Crystal record: NiIn2O4 (Fd-3m)

NiIn2O4 was derived from MnIn2O4 (Fd-3m) by replacing Mn by Zn, then replacing Zn by Ni.

We optimised the atoms and lattice with plane-wave PBEsol in VASP, keeping the symmetry. For comparison we relaxed it with the machine-learned potential PET-OMat-S.

Computing times, on virtual CPUs of a shared server
Method | k-points | One run
PBEsol (VASP) | 6×6×6 | 2.7 min on 4 CPUs
PET-OMat-S | n/a | under 1 s on 1 CPU
One run is the wall time to compute the 14-atom cell from scratch, at fixed geometry with those k-points, plus any analysis of its bands, orbitals and charges, which differs between methods.

The density of states is a broadened average over interpolated bands, and can be 20% or more from the value at the Fermi level itself. PBEsol often misses the gap of magnetic compounds like this one. Bulk NiIn2O4 was computed with parallel spins. At its relaxed geometry under PBEsol, one antiparallel start ends within 15 meV per magnetic atom, so the true order is left open.

{"space_group": "Fd-3m (No. 227, origin choice 1)", "abc_angstrom": [8.9, 8.9, 8.9], "angles": [90, 90, 90], "sites": [["O", "32e", 0.1212, 0.1212, 0.3788], ["Ni", "8a", 0, 0, 0], ["In", "16d", 0.125, 0.125, 0.625]]}

At 0 K, PET-OMat-S finds no imaginary vibration at the zone centre.

Property | PBEsol | PET-OMat-S
Formation energy (eV/atom) | −1.240 | n/a
Spin moment per atom (μB) | 0.29 | n/a
Volume per atom (Å³) | 12.59 | 13.24
Bulk modulus (GPa) | n/a | 137
Density of states within 0.4 eV of E_F (states/eV per atom) | 0.43 | n/a

It has no band gap in PBEsol, and the states at the Fermi level are mainly Ni d.